Relaxed structures: MnSbS2Br

The amount of Cr in MnSbS2Br was varied, by putting it in place of one Mn atom (next to 4 Br and 2 S) in cells of 30 and 20 atoms. In each cell the atoms and the lattice relaxed.

MnSbS2Br (C2/m), spin-polarized, relaxed in r2SCAN (VASP):
{"group": "C2/m", "cell": {"a": 12.719, "b": 3.847, "c": 9.634, "beta": 91.63}, "sites": [["Br", "4i", 0.1325, 0.5, 0.433], ["Mn", "2a", 0, 0, 0], ["Mn", "2c", 0, 0, 0.5], ["S", "4i", 0.0739, 0, 0.7585], ["S", "4i", 0.1386, 0.5, 0.0498], ["Sb", "4i", 0.2073, 0.5, 0.811]]}

MnSbS2Br (C2/m), spin-polarized, relaxed in LDA (CP2K):
{"group": "C2/m", "cell": {"a": 12.305, "b": 3.795, "c": 9.18, "beta": 91.89}, "sites": [["Br", "4i", 0.1361, 0.5, 0.4339], ["Mn", "2a", 0, 0, 0], ["Mn", "2c", 0, 0, 0.5], ["S", "4i", 0.0704, 0, 0.7556], ["S", "4i", 0.1366, 0.5, 0.0542], ["Sb", "4i", 0.2134, 0.5, 0.8032]]}

Cr substituting for Mn (next to 4 Br and 2 S) in MnSbS2Br (C2/m), 16.7% Cr, spin-polarized, relaxed in r2SCAN (VASP):
{"group": "C2/m", "cell": {"a": 12.706, "b": 11.586, "c": 9.486, "beta": 92.27}, "sites": [["Br", "4i", 0.1328, 0.5, 0.4342], ["Br", "8j", 0.1334, 0.1684, 0.4329], ["Cr", "2c", 0, 0, 0.5], ["Mn", "2a", 0, 0, 0], ["Mn", "4g", 0, 0.3342, 0], ["Mn", "4h", 0, 0.3334, 0.5], ["S", "4i", 0.0699, 0, 0.7492], ["S", "4i", 0.1389, 0.5, 0.053], ["S", "8j", 0.0739, 0.3335, 0.7584], ["S", "8j", 0.139, 0.1644, 0.0477], ["Sb", "4i", 0.21, 0.5, 0.8129], ["Sb", "8j", 0.2058, 0.1671, 0.8038]]}

Cr substituting for Mn (next to 4 Br and 2 S) in MnSbS2Br (C2/m), 16.7% Cr, spin-polarized, relaxed in PBEsol (VASP):
{"group": "C2/m", "cell": {"a": 12.392, "b": 11.428, "c": 9.216, "beta": 92.13}, "sites": [["Br", "4i", 0.1356, 0.5, 0.4329], ["Br", "8j", 0.1354, 0.165, 0.4367], ["Cr", "2c", 0, 0, 0.5], ["Mn", "2a", 0, 0, 0], ["Mn", "4g", 0, 0.3339, 0], ["Mn", "4h", 0, 0.3339, 0.5], ["S", "4i", 0.0687, 0, 0.7504], ["S", "4i", 0.1386, 0.5, 0.0557], ["S", "8j", 0.072, 0.3332, 0.7568], ["S", "8j", 0.1384, 0.165, 0.0525], ["Sb", "4i", 0.2151, 0.5, 0.8068], ["Sb", "8j", 0.2127, 0.1666, 0.8014]]}

Cr substituting for Mn (next to 4 Br and 2 S) in MnSbS2Br (C2/m), 25% Cr, spin-polarized, relaxed in r2SCAN (VASP):
{"group": "P-1", "cell": {"a": 6.642, "b": 7.638, "c": 10.497, "alpha": 68.69, "beta": 84.89, "gamma": 73.3}, "sites": [["Br", "2i", 0.2585, 0.2094, 0.4357], ["Br", "2i", 0.2622, 0.723, 0.4373], ["Cr", "1b", 0, 0, 0.5], ["Mn", "1g", 0, 0.5, 0.5], ["Mn", "2i", 0.0029, 0.7486, 0.0019], ["S", "2i", 0.1461, 0.3346, 0.758], ["S", "2i", 0.1493, 0.8307, 0.7627], ["S", "2i", 0.2747, 0.9089, 0.0499], ["S", "2i", 0.2765, 0.4033, 0.0494], ["Sb", "2i", 0.4098, 0.4913, 0.8127], ["Sb", "2i", 0.4159, 0.9866, 0.8156]]}

Cr substituting for Mn (next to 4 Br and 2 S) in MnSbS2Br (C2/m), 25% Cr, spin-polarized, relaxed in PBEsol (VASP):
{"group": "P-1", "cell": {"a": 6.469, "b": 7.618, "c": 9.936, "alpha": 67.55, "beta": 81.59, "gamma": 73.19}, "sites": [["Br", "2i", 0.2654, 0.1464, 0.5631], ["Br", "2i", 0.2746, 0.6462, 0.5663], ["Cr", "1b", 0, 0, 0.5], ["Mn", "1g", 0, 0.5, 0.5], ["Mn", "2i", 0.0011, 0.2471, 0.0022], ["S", "2i", 0.1377, 0.0901, 0.2496], ["S", "2i", 0.1436, 0.5914, 0.2426], ["S", "2i", 0.276, 0.9593, 0.9464], ["S", "2i", 0.2772, 0.4535, 0.9466], ["Sb", "2i", 0.4239, 0.2938, 0.1982], ["Sb", "2i", 0.4299, 0.7919, 0.1973]]}
